Relaxed structures: Hf6N2O

In Hf6N2O, a fraction x of the N atoms was replaced by C. Every composition used one cell of 9 atoms with 2 of these sites, and the atoms and the lattice relaxed.

Hf6N2O (P-31m), relaxed in rev-vdW-DF2 (VASP):
{"group": "P-31m", "cell": {"a": 5.553, "c": 5.103}, "sites": [["Hf", "6k", 0, 0.336, 0.2532], ["N", "2d", "1/3", "2/3", 0.5], ["O", "1a", 0, 0, 0]]}

Hf6N2O (P-31m), relaxed in MS-B86bl (VASP):
{"group": "P-31m", "cell": {"a": 5.557, "c": 5.102}, "sites": [["Hf", "6k", 0, 0.3363, 0.254], ["N", "2d", "1/3", "2/3", 0.5], ["O", "1a", 0, 0, 0]]}

Hf6CNO (P312), relaxed in PBEsol (our DFT code):
{"group": "P312", "cell": {"a": 5.566, "c": 5.103}, "sites": [["C", "1d", "1/3", "2/3", 0.5], ["Hf", "6l", 0.3359, 0.0018, 0.255], ["N", "1f", "2/3", "1/3", 0.5], ["O", "1a", 0, 0, 0]]}

Hf6CNO (P312), relaxed in rev-vdW-DF2 (VASP):
{"group": "P312", "cell": {"a": 5.588, "c": 5.123}, "sites": [["C", "1d", "1/3", "2/3", 0.5], ["Hf", "6l", 0.3358, 0.0019, 0.2546], ["N", "1f", "2/3", "1/3", 0.5], ["O", "1a", 0, 0, 0]]}

Hf6CNO (P312), relaxed in MS-B86bl (VASP):
{"group": "P312", "cell": {"a": 5.593, "c": 5.124}, "sites": [["C", "1d", "1/3", "2/3", 0.5], ["Hf", "6l", 0.3361, 0.0017, 0.2557], ["N", "1f", "2/3", "1/3", 0.5], ["O", "1a", 0, 0, 0]]}

Hf6CNO (P312), relaxed in HISS (our DFT code):
{"group": "P312", "cell": {"a": 5.607, "c": 5.136}, "sites": [["C", "1d", "1/3", "2/3", 0.5], ["Hf", "6l", 0.336, 0.0011, 0.2558], ["N", "1f", "2/3", "1/3", 0.5], ["O", "1a", 0, 0, 0]]}

Hf6CNO (P312), relaxed in HSE06 (our DFT code):
{"group": "P312", "cell": {"a": 5.615, "c": 5.145}, "sites": [["C", "1d", "1/3", "2/3", 0.5], ["Hf", "6l", 0.336, 0.0014, 0.2559], ["N", "1f", "2/3", "1/3", 0.5], ["O", "1a", 0, 0, 0]]}

Hf6C2O (P-31m), relaxed in r2SCAN (our DFT code):
{"group": "P-31m", "cell": {"a": 5.633, "c": 5.183}, "sites": [["C", "2d", "1/3", "2/3", 0.5], ["Hf", "6k", 0, 0.3341, 0.2564], ["O", "1a", 0, 0, 0]]}

Hf6C2O (P-31m), relaxed in PBEsol (our DFT code):
{"group": "P-31m", "cell": {"a": 5.587, "c": 5.152}, "sites": [["C", "2d", "1/3", "2/3", 0.5], ["Hf", "6k", 0, 0.3339, 0.256], ["O", "1a", 0, 0, 0]]}

Hf6C2O (P-31m), relaxed in rev-vdW-DF2 (VASP):
{"group": "P-31m", "cell": {"a": 5.612, "c": 5.17}, "sites": [["C", "2d", "1/3", "2/3", 0.5], ["Hf", "6k", 0, 0.3338, 0.2557], ["O", "1a", 0, 0, 0]]}

Hf6C2O (P-31m), relaxed in MS-B86bl (VASP):
{"group": "P-31m", "cell": {"a": 5.617, "c": 5.173}, "sites": [["C", "2d", "1/3", "2/3", 0.5], ["Hf", "6k", 0, 0.3343, 0.2569], ["O", "1a", 0, 0, 0]]}

Hf6C2O (P-31m), relaxed in HISS (our DFT code):
{"group": "P-31m", "cell": {"a": 5.628, "c": 5.191}, "sites": [["C", "2d", "1/3", "2/3", 0.5], ["Hf", "6k", 0, 0.3341, 0.2569], ["O", "1a", 0, 0, 0]]}

Hf6C2O (P-31m), relaxed in HSE06 (our DFT code):
{"group": "P-31m", "cell": {"a": 5.636, "c": 5.2}, "sites": [["C", "2d", "1/3", "2/3", 0.5], ["Hf", "6k", 0, 0.3341, 0.257], ["O", "1a", 0, 0, 0]]}
